Relaxed structures: TaW3

In TaW3, every W atom was replaced by Ni or Nb. Each began in the structure of TaW3, and the atoms and the lattice relaxed within its symmetry.

TaNi3 (Fm-3m), unstable to distortion according to a learned potential, relaxed in PBEsol (VASP):
{"group": "Fm-3m", "cell": {"a": 5.781}, "sites": [["Ni", "4b", 0, 0, 0.5], ["Ni", "8c", 0.25, 0.25, 0.25], ["Ta", "4a", 0, 0, 0]]}

TaNb3 (Fm-3m), held on the lattice of TaW3, relaxed in PBEsol (VASP):
{"group": "Fm-3m", "cell": {"a": 6.361}, "sites": [["Nb", "4b", 0, 0, 0.5], ["Nb", "8c", 0.25, 0.25, 0.25], ["Ta", "4a", 0, 0, 0]]}
